Relaxed structures: Ba2PtCuSb2

In Ba2PtCuSb2, every Pt atom was replaced by Pd or Ag. Each began in the structure of Ba2PtCuSb2, and the atoms and the lattice relaxed within its symmetry.

Ba2PtCuSb2 (P-6m2), relaxed in LDA (Quantum ESPRESSO):
{"group": "P-6m2", "cell": {"a": 4.488, "c": 9.534}, "sites": [["Ba", "2g", 0, 0, 0.2473], ["Cu", "1f", "2/3", "1/3", 0.5], ["Pt", "1c", "1/3", "2/3", 0], ["Sb", "1d", "1/3", "2/3", 0.5], ["Sb", "1e", "2/3", "1/3", 0]]}

Ba2PtCuSb2 (P-6m2), relaxed in mBEEF (VASP):
{"group": "P-6m2", "cell": {"a": 4.532, "c": 9.929}, "sites": [["Ba", "2g", 0, 0, 0.2461], ["Cu", "1f", "2/3", "1/3", 0.5], ["Pt", "1c", "1/3", "2/3", 0], ["Sb", "1d", "1/3", "2/3", 0.5], ["Sb", "1e", "2/3", "1/3", 0]]}

Ba2PtCuSb2 (P-6m2), relaxed in HSE06 (our DFT code):
{"group": "P-6m2", "cell": {"a": 4.576, "c": 9.813}, "sites": [["Ba", "2g", 0, 0, 0.2468], ["Cu", "1f", "2/3", "1/3", 0.5], ["Pt", "1c", "1/3", "2/3", 0], ["Sb", "1d", "1/3", "2/3", 0.5], ["Sb", "1e", "2/3", "1/3", 0]]}

Ba2PdCuSb2 (P-6m2), relaxed in LDA (Quantum ESPRESSO):
{"group": "P-6m2", "cell": {"a": 4.494, "c": 9.515}, "sites": [["Ba", "2g", 0, 0, 0.2474], ["Cu", "1f", "2/3", "1/3", 0.5], ["Pd", "1c", "1/3", "2/3", 0], ["Sb", "1d", "1/3", "2/3", 0.5], ["Sb", "1e", "2/3", "1/3", 0]]}

Ba2PdCuSb2 (P-6m2), relaxed in r2SCAN (our DFT code):
{"group": "P-6m2", "cell": {"a": 4.591, "c": 9.794}, "sites": [["Ba", "2g", 0, 0, 0.247], ["Cu", "1f", "2/3", "1/3", 0.5], ["Pd", "1c", "1/3", "2/3", 0], ["Sb", "1d", "1/3", "2/3", 0.5], ["Sb", "1e", "2/3", "1/3", 0]]}

Ba2PdCuSb2 (P-6m2), relaxed in mBEEF (VASP):
{"group": "P-6m2", "cell": {"a": 4.56, "c": 9.886}, "sites": [["Ba", "2g", 0, 0, 0.2466], ["Cu", "1f", "2/3", "1/3", 0.5], ["Pd", "1c", "1/3", "2/3", 0], ["Sb", "1d", "1/3", "2/3", 0.5], ["Sb", "1e", "2/3", "1/3", 0]]}

Ba2PdCuSb2 (P-6m2), relaxed in HSE06 (our DFT code):
{"group": "P-6m2", "cell": {"a": 4.603, "c": 9.759}, "sites": [["Ba", "2g", 0, 0, 0.248], ["Cu", "1f", "2/3", "1/3", 0.5], ["Pd", "1c", "1/3", "2/3", 0], ["Sb", "1d", "1/3", "2/3", 0.5], ["Sb", "1e", "2/3", "1/3", 0]]}

Ba2AgCuSb2 (P-6m2), relaxed in mBEEF (VASP):
{"group": "P-6m2", "cell": {"a": 4.713, "c": 9.554}, "sites": [["Ag", "1c", "1/3", "2/3", 0], ["Ba", "2g", 0, 0, 0.2522], ["Cu", "1f", "2/3", "1/3", 0.5], ["Sb", "1d", "1/3", "2/3", 0.5], ["Sb", "1e", "2/3", "1/3", 0]]}
